Relaxed structures: Sc2CuAl

One point defect at a time was put into Sc2CuAl: Al vacancy; Sc vacancy; Cu vacancy. The perfect cell has 32 atoms. Its lattice was held, and the atoms relaxed.

Sc2CuAl (P4/mmm), relaxed in r2SCAN:
{"group": "P4/mmm", "cell": {"a": 3.249, "c": 6.913}, "sites": [["Al", "1d", 0.5, 0.5, 0.5], ["Cu", "1c", 0.5, 0.5, 0], ["Sc", "2g", 0, 0, 0.231]]}

Sc2CuAl (P4/mmm), relaxed in PBEsol:
{"group": "P4/mmm", "cell": {"a": 3.216, "c": 6.885}, "sites": [["Al", "1d", 0.5, 0.5, 0.5], ["Cu", "1c", 0.5, 0.5, 0], ["Sc", "2g", 0, 0, 0.2315]]}

A neutral Al vacancy in Sc2CuAl (P4/mmm), 32-atom cell, relaxed in r2SCAN:
{"group": "I4/mmm", "cell": {"a": 9.19, "c": 13.826}, "sites": [["Al", "2b", 0, 0, 0.5], ["Al", "4c", 0, 0.5, 0], ["Al", "8h", 0.2435, 0.2435, 0.5], ["Cu", "4d", 0, 0.5, 0.25], ["Cu", "4e", 0, 0, 0.2523], ["Cu", "8f", 0.25, 0.25, 0.25], ["Sc", "16n", 0, 0.2451, 0.1287], ["Sc", "16n", 0, 0.2521, 0.3621]]}

A neutral Al vacancy in Sc2CuAl (P4/mmm), 32-atom cell, relaxed in PBEsol:
{"group": "I4/mmm", "cell": {"a": 9.095, "c": 13.77}, "sites": [["Al", "2b", 0, 0, 0.5], ["Al", "4c", 0, 0.5, 0], ["Al", "8h", 0.243, 0.243, 0.5], ["Cu", "4d", 0, 0.5, 0.25], ["Cu", "4e", 0, 0, 0.2526], ["Cu", "8f", 0.25, 0.25, 0.25], ["Sc", "16n", 0, 0.2448, 0.1282], ["Sc", "16n", 0, 0.2522, 0.3623]]}

A neutral Sc vacancy in Sc2CuAl (P4/mmm), 32-atom cell, relaxed in r2SCAN:
{"group": "I4mm", "cell": {"a": 9.19, "c": 13.826}, "sites": [["Al", "8d", 0, 0.219, 0.7547], ["Al", "8d", 0, 0.2198, 0.2426], ["Cu", "8d", 0, 0.279, 0.4986], ["Cu", "8d", 0, 0.2914, 0.9976], ["Sc", "2a", 0, 0, 0.3945], ["Sc", "2a", 0, 0, 0.6029], ["Sc", "2a", 0, 0, 0.9347], ["Sc", "4b", 0, 0.5, 0.1328], ["Sc", "4b", 0, 0.5, 0.3692], ["Sc", "8c", 0.2452, 0.2452, 0.3818], ["Sc", "8c", 0.2496, 0.2496, 0.6118]]}

A neutral Sc vacancy in Sc2CuAl (P4/mmm), 32-atom cell, relaxed in PBEsol:
{"group": "I4mm", "cell": {"a": 9.095, "c": 13.77}, "sites": [["Al", "8d", 0, 0.2208, 0.754], ["Al", "8d", 0, 0.221, 0.2431], ["Cu", "8d", 0, 0.2778, 0.4987], ["Cu", "8d", 0, 0.2908, 0.9976], ["Sc", "2a", 0, 0, 0.3945], ["Sc", "2a", 0, 0, 0.6036], ["Sc", "2a", 0, 0, 0.9347], ["Sc", "4b", 0, 0.5, 0.1328], ["Sc", "4b", 0, 0.5, 0.3691], ["Sc", "8c", 0.2458, 0.2458, 0.3817], ["Sc", "8c", 0.2497, 0.2497, 0.1117]]}

A neutral Cu vacancy in Sc2CuAl (P4/mmm), 32-atom cell, relaxed in r2SCAN:
{"group": "I4/mmm", "cell": {"a": 9.19, "c": 13.826}, "sites": [["Al", "4d", 0, 0.5, 0.25], ["Al", "4e", 0, 0, 0.2502], ["Al", "8f", 0.25, 0.25, 0.25], ["Cu", "2b", 0, 0, 0.5], ["Cu", "4c", 0, 0.5, 0], ["Cu", "8h", 0.2459, 0.2459, 0.5], ["Sc", "16n", 0, 0.2468, 0.1148], ["Sc", "16n", 0, 0.2512, 0.3838]]}

A neutral Cu vacancy in Sc2CuAl (P4/mmm), 32-atom cell, relaxed in PBEsol:
{"group": "I4/mmm", "cell": {"a": 9.095, "c": 13.77}, "sites": [["Al", "4d", 0, 0.5, 0.25], ["Al", "4e", 0, 0, 0.2502], ["Al", "8f", 0.25, 0.25, 0.25], ["Cu", "2b", 0, 0, 0.5], ["Cu", "4c", 0, 0.5, 0], ["Cu", "8h", 0.2452, 0.2452, 0.5], ["Sc", "16n", 0, 0.2465, 0.1147], ["Sc", "16n", 0, 0.2512, 0.3837]]}
